Relaxed structures: WRh3

In WRh3, one W atom in 6 was replaced by Fe, Ru or Pd. All runs used one cell of 24 atoms, in which the atoms and the lattice relaxed.

Fe substituting for W in WRh3 (P63/mmc), 1 in 6, spin-polarized, relaxed in r2SCAN:
{"group": "R32", "cell": {"a": 9.44, "c": 13.029}, "sites": [["Fe", "3a", 0, 0, 0], ["Rh", "9d", 0, 0.5008, 0], ["Rh", "9e", 0, 0.8333, 0.5], ["Rh", "18f", 0.0004, 0.8333, 0.1672], ["Rh", "18f", 0.0014, 0.5005, 0.3335], ["W", "6c", 0, 0, 0.3314], ["W", "9e", 0, 0.3336, 0.5]]}

Fe substituting for W in WRh3 (P63/mmc), 1 in 6, spin-polarized, relaxed in PBEsol:
{"group": "R32", "cell": {"a": 9.391, "c": 12.972}, "sites": [["Fe", "3b", 0, 0, 0.5], ["Rh", "9d", 0, 0.833, 0], ["Rh", "9e", 0, 0.501, 0.5], ["Rh", "18f", 0.0004, 0.8336, 0.6669], ["Rh", "18f", 0.0007, 0.5005, 0.8336], ["W", "6c", 0, 0, 0.1682], ["W", "9d", 0, 0.3336, 0]]}

Fe substituting for W in WRh3 (P63/mmc), 1 in 6, spin-polarized, relaxed in HSE06 (doubtful):
{"group": "R32", "cell": {"a": 9.4, "c": 12.963}, "sites": [["Fe", "3a", 0, 0, 0], ["Rh", "9d", 0, 0.5008, 0], ["Rh", "9e", 0, 0.8332, 0.5], ["Rh", "18f", 0.0005, 0.8328, 0.1675], ["Rh", "18f", 0.0019, 0.5008, 0.3335], ["W", "6c", 0, 0, 0.3311], ["W", "9e", 0, 0.3337, 0.5]]}

Ru substituting for W in WRh3 (P63/mmc), 1 in 6, relaxed in r2SCAN:
{"group": "R32", "cell": {"a": 9.454, "c": 13.015}, "sites": [["Rh", "9d", 0, 0.8332, 0], ["Rh", "9e", 0, 0.5, 0.5], ["Rh", "18f", 0.0006, 0.5006, 0.8339], ["Rh", "18f", 0.001, 0.8362, 0.667], ["Ru", "3b", 0, 0, 0.5], ["W", "6c", 0, 0, 0.1659], ["W", "9d", 0, 0.3331, 0]]}

Ru substituting for W in WRh3 (P63/mmc), 1 in 6, relaxed in PBEsol:
{"group": "R32", "cell": {"a": 9.41, "c": 12.965}, "sites": [["Rh", "9d", 0, 0.8329, 0], ["Rh", "9e", 0, 0.5002, 0.5], ["Rh", "18f", 0.0004, 0.5006, 0.8338], ["Rh", "18f", 0.0008, 0.8358, 0.6669], ["Ru", "3b", 0, 0, 0.5], ["W", "6c", 0, 0, 0.1659], ["W", "9d", 0, 0.3331, 0]]}

Ru substituting for W in WRh3 (P63/mmc), 1 in 6, relaxed in HSE06:
{"group": "R32", "cell": {"a": 9.408, "c": 12.933}, "sites": [["Rh", "9d", 0, 0.5002, 0], ["Rh", "9e", 0, 0.8332, 0.5], ["Rh", "18f", 0.0009, 0.501, 0.334], ["Rh", "18f", 0.0014, 0.8372, 0.167], ["Ru", "3a", 0, 0, 0], ["W", "6c", 0, 0, 0.3341], ["W", "9e", 0, 0.333, 0.5]]}

Pd substituting for W in WRh3 (P63/mmc), 1 in 6, relaxed in r2SCAN:
{"group": "R32", "cell": {"a": 9.462, "c": 13.051}, "sites": [["Pd", "3b", 0, 0, 0.5], ["Rh", "9d", 0, 0.8334, 0], ["Rh", "9e", 0, 0.501, 0.5], ["Rh", "18f", 0.0021, 0.8346, 0.6686], ["Rh", "18f", 0.0042, 0.5019, 0.834], ["W", "6c", 0, 0, 0.1675], ["W", "9d", 0, 0.3332, 0]]}

Pd substituting for W in WRh3 (P63/mmc), 1 in 6, relaxed in PBEsol:
{"group": "R32", "cell": {"a": 9.416, "c": 12.999}, "sites": [["Pd", "3a", 0, 0, 0], ["Rh", "9d", 0, 0.501, 0], ["Rh", "9e", 0, 0.833, 0.5], ["Rh", "18f", 0.0017, 0.8342, 0.1684], ["Rh", "18f", 0.0036, 0.5019, 0.3339], ["W", "6c", 0, 0, 0.3326], ["W", "9e", 0, 0.3332, 0.5]]}

Pd substituting for W in WRh3 (P63/mmc), 1 in 6, relaxed in HSE06:
{"group": "R32", "cell": {"a": 9.413, "c": 12.985}, "sites": [["Pd", "3a", 0, 0, 0], ["Rh", "9d", 0, 0.5014, 0], ["Rh", "9e", 0, 0.8334, 0.5], ["Rh", "18f", 0.003, 0.8352, 0.169], ["Rh", "18f", 0.0046, 0.5024, 0.3344], ["W", "6c", 0, 0, 0.3321], ["W", "9e", 0, 0.333, 0.5]]}
